Magnetic moments of Ge6CoNiAs6 (P21)

The starting structure is that of CoSi3P3 (P21), with the Co on one of its sites replaced by Ni, Si replaced by Ge, and P replaced by As.

Method
VASP relaxed the atoms and the lattice in PBE, with PBE PAW potentials (Co, Ni_pv, Ge_d, As), a 520 eV cutoff, Gaussian smearing of 0.1 eV and 4×4×2 k-points along the computed cell's own vectors. The spins are collinear and spin–orbit coupling is left out, so no moment has an orbital part. An atom's moment is the part within a sphere round it, so the atoms' moments needn't add up to the cell's.

Computing times, on virtual CPUs of a shared server
Method | k-points | Work | Runs | Total CPU time
PBE (VASP) | 4×4×2 | 1 cell of 28 atoms, relaxed | 4 | 7 h
A total includes any relaxation, mostly from another method's geometry, and further runs for band edges, spin states, other properties or references, whose cells and meshes can differ.

The PBE formation energy is against the pure elements, each relaxed by the same method, and has no fitted corrections. In a test on known compounds, such values lay typically 0.05 eV per atom from measured enthalpies, and over 0.18 in one case of ten. It doesn't show whether the crystal is stable against other compounds.

Structure
The crystal is monoclinic, P21 (No. 4), with a = 6.412 Å, b = 6.163 Å, c = 13.741 Å, β = 90.3°. These and the sites are of the conventional cell, and the computed one has 28 atoms.

Element | Site | Position | Spin moment in PBE (μB)
Co | 2a | 0.0105, 0.4690, 0.8830 | 0.00
Ni | 2a | 0.5177, 0.0318, 0.6132 | 0.00
Ge | 2a | 0.8216, 0.4749, 0.3180 | 0.00
Ge | 2a | 0.3671, 0.4357, 0.2256 | 0.00
Ge | 2a | 0.9340, 0.3241, 0.0427 | 0.00
Ge | 2a | 0.4761, 0.3951, 0.6743 | 0.00
Ge | 2a | 0.0640, 0.0027, 0.4223 | 0.00
Ge | 2a | 0.6417, 0.9155, 0.0709 | 0.00
As | 2a | 0.0233, 0.6050, 0.1713 | 0.00
As | 2a | 0.5699, 0.5110, 0.0752 | 0.00
As | 2a | 0.1255, 0.6011, 0.4274 | 0.00
As | 2a | 0.3328, 0.0394, 0.1764 | 0.00
As | 2a | 0.8632, 0.0760, 0.2712 | 0.00
As | 2a | 0.4191, 0.1655, 0.4525 | 0.00

Results
Net spin moment of the 28-atom cell: PBE gives 0.00 μB
Formation energy: PBE gives −0.102 eV/atom
Volume: PBE gives 19.39 Å³ per atom

In PBE the state given has no atom with a moment of 0.1 μB or more, and no gap or one of under 0.1 eV. Its spins started with sizes of 2.5 μB on Co and 1.5 μB on Ni. The crystal was first relaxed from a start with parallel spins, and two other patterns of signs were then tried at that geometry. Both ended with much the same moments as the first. An order that wasn't tried may lie lower. The relaxation kept the symmetry of the atoms and their starting spins. Any distortions of under 0.02 Å were then averaged out.